Relaxed structures: Hf3VS4Se4

Sheets with different numbers of (100) layers were taken from layered Hf3VS4Se4, stacked as in the bulk. Indices refer to the conventional cell of the ordered crystal (Pm). Each sheet stands free in vacuum, and its atoms and in-plane lattice relaxed.

Hf3VS4Se4 (Pm), spin-polarized, relaxed in rVV10:
{"group": "Pm", "cell": {"a": 5.957, "b": 3.65, "c": 12.677, "beta": 90.28}, "sites": [["Hf", "1a", 0.9858, 0, 0.9951], ["Hf", "1a", 0.9954, 0, 0.5021], ["Hf", "1b", 0.9929, 0.5, 0.2452], ["S", "1a", 0.747, 0, 0.1652], ["S", "1b", 0.2352, 0.5, 0.0803], ["S", "1b", 0.7514, 0.5, 0.9094], ["S", "1b", 0.7575, 0.5, 0.4174], ["Se", "1a", 0.2585, 0, 0.8286], ["Se", "1a", 0.2706, 0, 0.3334], ["Se", "1a", 0.7424, 0, 0.6766], ["Se", "1b", 0.2656, 0.5, 0.5939], ["V", "1b", 0.9979, 0.5, 0.7529]]}

A sheet of Hf3VS4Se4 (Pm), 1 layer, spin-polarized, relaxed in r2SCAN+D3(BJ):
12
Lattice="3.6122 0 0 0 12.5815 0 0 0 16.1467" pbc="T T F"
Se 0 4.093 6.48
S 1.806 1.132 6.595
S 1.806 7.34 6.608
S 0 10.481 6.575
Hf 0 0.056 7.967
V 1.806 3.119 7.991
Hf 0 6.264 7.996
Hf 1.806 9.486 8.024
S 1.806 11.578 9.43
Se 0 2.169 9.543
Se 1.806 5.105 9.568
Se 0 8.376 9.644

A sheet of Hf3VS4Se4 (Pm), 1 layer, spin-polarized, relaxed in rVV10:
12
Lattice="3.6421 0 0 0 12.6513 0 0 0 16.1467" pbc="T T F"
Se 0 4.089 6.463
S 0 10.537 6.548
S 1.821 1.135 6.558
S 1.821 7.371 6.584
Hf 0 0.071 7.954
V 1.821 3.152 7.999
Hf 0 6.295 7.99
Hf 1.821 9.546 8.018
S 1.821 11.643 9.446
Se 0 2.19 9.569
Se 1.821 5.137 9.615
Se 0 8.415 9.676

A sheet of Hf3VS4Se4 (Pm), 2 layers, spin-polarized, relaxed in r2SCAN+D3(BJ):
24
Lattice="3.6092 0 0 0 12.5721 0 0 0 22.1039" pbc="T T F"
Se 0 4.069 6.456
S 0 10.477 6.536
S 1.805 1.131 6.577
S 1.805 7.331 6.557
Hf 0 0.046 7.938
Hf 0 6.254 7.939
V 1.805 3.115 7.997
Hf 1.805 9.476 7.986
S 1.805 11.556 9.406
Se 0 2.155 9.521
Se 1.805 5.116 9.528
Se 0 8.362 9.591
Se 0 4.141 12.496
S 0 10.503 12.548
S 1.805 1.171 12.557
S 1.805 7.35 12.623
Hf 0 0.092 13.934
V 1.805 3.143 13.962
Hf 0 6.299 14.037
Hf 1.805 9.513 13.998
S 1.805 11.612 15.396
Se 0 2.189 15.523
Se 1.805 5.116 15.584
Se 0 8.427 15.642

A sheet of Hf3VS4Se4 (Pm), 2 layers, spin-polarized, relaxed in rVV10:
24
Lattice="3.6438 0 0 0 12.6541 0 0 0 22.1039" pbc="T T F"
Se 0 4.067 6.454
S 1.822 7.384 6.534
S 0 10.559 6.525
S 1.822 1.144 6.57
Hf 0 0.063 7.945
Hf 0 6.293 7.917
V 1.822 3.161 8.045
Hf 1.822 9.553 7.996
S 1.822 11.637 9.444
Se 0 2.193 9.572
Se 1.822 5.173 9.581
Se 0 8.411 9.624
S 1.822 1.169 12.503
Se 0 4.134 12.458
S 0 10.567 12.508
S 1.822 7.385 12.591
Hf 0 0.096 13.917
V 1.822 3.151 13.942
Hf 0 6.325 14.026
Hf 1.822 9.571 13.974
S 1.822 11.685 15.398
Se 0 2.209 15.533
Se 1.822 5.143 15.613
Se 0 8.474 15.659
